Relaxed structures: AgCuInGaSe4

In AgCuInGaSe4, one In atom in 4 was replaced by Zn, Hg or Tl. All runs used one cell of 32 atoms, in which the atoms and the lattice relaxed.

AgCuInGaSe4 (I-4), relaxed in r2SCAN+D3(BJ):
{"group": "I-4", "cell": {"a": 5.872, "c": 11.277}, "sites": [["Ag", "2a", 0, 0, 0], ["Cu", "2d", 0, 0.5, 0.75], ["Ga", "2b", 0, 0, 0.5], ["In", "2c", 0, 0.5, 0.25], ["Se", "8g", 0.22, 0.7507, 0.626]]}

Zn substituting for In in AgCuInGaSe4 (I-4), 1 in 4, relaxed in r2SCAN:
{"group": "I-4", "cell": {"a": 8.281, "c": 22.678}, "sites": [["Ag", "8g", 0.2423, 0.2511, 0.8766], ["Cu", "4e", 0, 0, 0.2509], ["Cu", "4f", 0, 0.5, 0.5022], ["Ga", "8g", 0.2446, 0.7519, 0.8774], ["In", "2b", 0, 0, 0.5], ["In", "2c", 0, 0.5, 0.25], ["In", "2d", 0, 0.5, 0.75], ["Se", "8g", 0.0132, 0.7341, 0.4378], ["Se", "8g", 0.0144, 0.2343, 0.1878], ["Se", "8g", 0.016, 0.7472, 0.9421], ["Se", "8g", 0.0164, 0.2361, 0.6868], ["Zn", "2a", 0, 0, 0]]}

Zn substituting for In in AgCuInGaSe4 (I-4), 1 in 4, relaxed in PBEsol:
{"group": "I-4", "cell": {"a": 8.186, "c": 22.686}, "sites": [["Ag", "8g", 0.2428, 0.251, 0.8765], ["Cu", "4e", 0, 0, 0.251], ["Cu", "4f", 0, 0.5, 0.5019], ["Ga", "8g", 0.2442, 0.7519, 0.8774], ["In", "2b", 0, 0, 0.5], ["In", "2c", 0, 0.5, 0.25], ["In", "2d", 0, 0.5, 0.75], ["Se", "8g", 0.0102, 0.7317, 0.4377], ["Se", "8g", 0.0111, 0.2319, 0.1877], ["Se", "8g", 0.0125, 0.7459, 0.9423], ["Se", "8g", 0.0132, 0.234, 0.6866], ["Zn", "2a", 0, 0, 0]]}

Zn substituting for In in AgCuInGaSe4 (I-4), 1 in 4, relaxed in r2SCAN+D3(BJ):
{"group": "I-4", "cell": {"a": 8.235, "c": 22.541}, "sites": [["Ag", "8g", 0.2419, 0.2513, 0.8765], ["Cu", "4e", 0, 0, 0.251], ["Cu", "4f", 0, 0.5, 0.5021], ["Ga", "8g", 0.2446, 0.752, 0.8774], ["In", "2b", 0, 0, 0.5], ["In", "2c", 0, 0.5, 0.25], ["In", "2d", 0, 0.5, 0.75], ["Se", "8g", 0.0126, 0.7338, 0.4378], ["Se", "8g", 0.0141, 0.234, 0.1878], ["Se", "8g", 0.0158, 0.7471, 0.9423], ["Se", "8g", 0.0164, 0.2358, 0.6868], ["Zn", "2a", 0, 0, 0]]}

Hg substituting for In in AgCuInGaSe4 (I-4), 1 in 4, relaxed in r2SCAN:
{"group": "I-4", "cell": {"a": 8.317, "c": 22.857}, "sites": [["Ag", "8g", 0.248, 0.7498, 0.6254], ["Cu", "4e", 0, 0, 0.2478], ["Cu", "4f", 0, 0.5, 0.5017], ["Ga", "8g", 0.2465, 0.2526, 0.6244], ["Hg", "2a", 0, 0, 0], ["In", "2b", 0, 0, 0.5], ["In", "2c", 0, 0.5, 0.25], ["In", "2d", 0, 0.5, 0.75], ["Se", "8g", 0.0136, 0.7313, 0.9367], ["Se", "8g", 0.0152, 0.2327, 0.6894], ["Se", "8g", 0.0155, 0.735, 0.4381], ["Se", "8g", 0.0161, 0.2367, 0.187]]}

Hg substituting for In in AgCuInGaSe4 (I-4), 1 in 4, relaxed in PBEsol:
{"group": "I-4", "cell": {"a": 8.22, "c": 22.855}, "sites": [["Ag", "8g", 0.2471, 0.7502, 0.6256], ["Cu", "4e", 0, 0, 0.2479], ["Cu", "4f", 0, 0.5, 0.5012], ["Ga", "8g", 0.2469, 0.7471, 0.8758], ["Hg", "2a", 0, 0, 0], ["In", "2b", 0, 0, 0.5], ["In", "2c", 0, 0.5, 0.25], ["In", "2d", 0, 0.5, 0.75], ["Se", "8g", 0.0098, 0.7306, 0.937], ["Se", "8g", 0.0121, 0.7326, 0.438], ["Se", "8g", 0.0125, 0.2344, 0.1868], ["Se", "8g", 0.0127, 0.2306, 0.6892]]}

Hg substituting for In in AgCuInGaSe4 (I-4), 1 in 4, relaxed in r2SCAN+D3(BJ):
{"group": "I-4", "cell": {"a": 8.27, "c": 22.72}, "sites": [["Ag", "8g", 0.2476, 0.75, 0.6255], ["Cu", "4e", 0, 0, 0.2477], ["Cu", "4f", 0, 0.5, 0.5015], ["Ga", "8g", 0.2466, 0.2527, 0.6243], ["Hg", "2a", 0, 0, 0], ["In", "2b", 0, 0, 0.5], ["In", "2c", 0, 0.5, 0.25], ["In", "2d", 0, 0.5, 0.75], ["Se", "8g", 0.0131, 0.7311, 0.9367], ["Se", "8g", 0.0152, 0.7347, 0.4381], ["Se", "8g", 0.0152, 0.2323, 0.6894], ["Se", "8g", 0.0158, 0.2365, 0.1869]]}

Tl substituting for In in AgCuInGaSe4 (I-4), 1 in 4, relaxed in r2SCAN:
{"group": "I-4", "cell": {"a": 8.367, "c": 22.734}, "sites": [["Ag", "8g", 0.2476, 0.249, 0.3744], ["Cu", "4e", 0, 0, 0.2483], ["Cu", "4f", 0, 0.5, 0.501], ["Ga", "8g", 0.2474, 0.2491, 0.6255], ["In", "2b", 0, 0, 0.5], ["In", "2c", 0, 0.5, 0.25], ["In", "2d", 0, 0.5, 0.75], ["Se", "8g", 0.0147, 0.7285, 0.9357], ["Se", "8g", 0.0152, 0.2339, 0.6893], ["Se", "8g", 0.0164, 0.7358, 0.4382], ["Se", "8g", 0.0165, 0.237, 0.1875], ["Tl", "2a", 0, 0, 0]]}

Tl substituting for In in AgCuInGaSe4 (I-4), 1 in 4, relaxed in PBEsol:
{"group": "I-4", "cell": {"a": 8.279, "c": 22.719}, "sites": [["Ag", "8g", 0.248, 0.249, 0.3744], ["Cu", "4e", 0, 0, 0.2485], ["Cu", "4f", 0, 0.5, 0.5005], ["Ga", "8g", 0.2476, 0.2493, 0.6254], ["In", "2b", 0, 0, 0.5], ["In", "2c", 0, 0.5, 0.25], ["In", "2d", 0, 0.5, 0.75], ["Se", "8g", 0.0114, 0.7268, 0.9357], ["Se", "8g", 0.0119, 0.2317, 0.689], ["Se", "8g", 0.0128, 0.7335, 0.438], ["Se", "8g", 0.013, 0.2346, 0.1874], ["Tl", "2a", 0, 0, 0]]}

Tl substituting for In in AgCuInGaSe4 (I-4), 1 in 4, relaxed in r2SCAN+D3(BJ):
{"group": "I-4", "cell": {"a": 8.322, "c": 22.586}, "sites": [["Ag", "8g", 0.2474, 0.2489, 0.3743], ["Cu", "4e", 0, 0, 0.2483], ["Cu", "4f", 0, 0.5, 0.5008], ["Ga", "8g", 0.2476, 0.2492, 0.6254], ["In", "2b", 0, 0, 0.5], ["In", "2c", 0, 0.5, 0.25], ["In", "2d", 0, 0.5, 0.75], ["Se", "8g", 0.0142, 0.7285, 0.9357], ["Se", "8g", 0.015, 0.2336, 0.6892], ["Se", "8g", 0.0161, 0.2366, 0.1874], ["Se", "8g", 0.0162, 0.7354, 0.4382], ["Tl", "2a", 0, 0, 0]]}
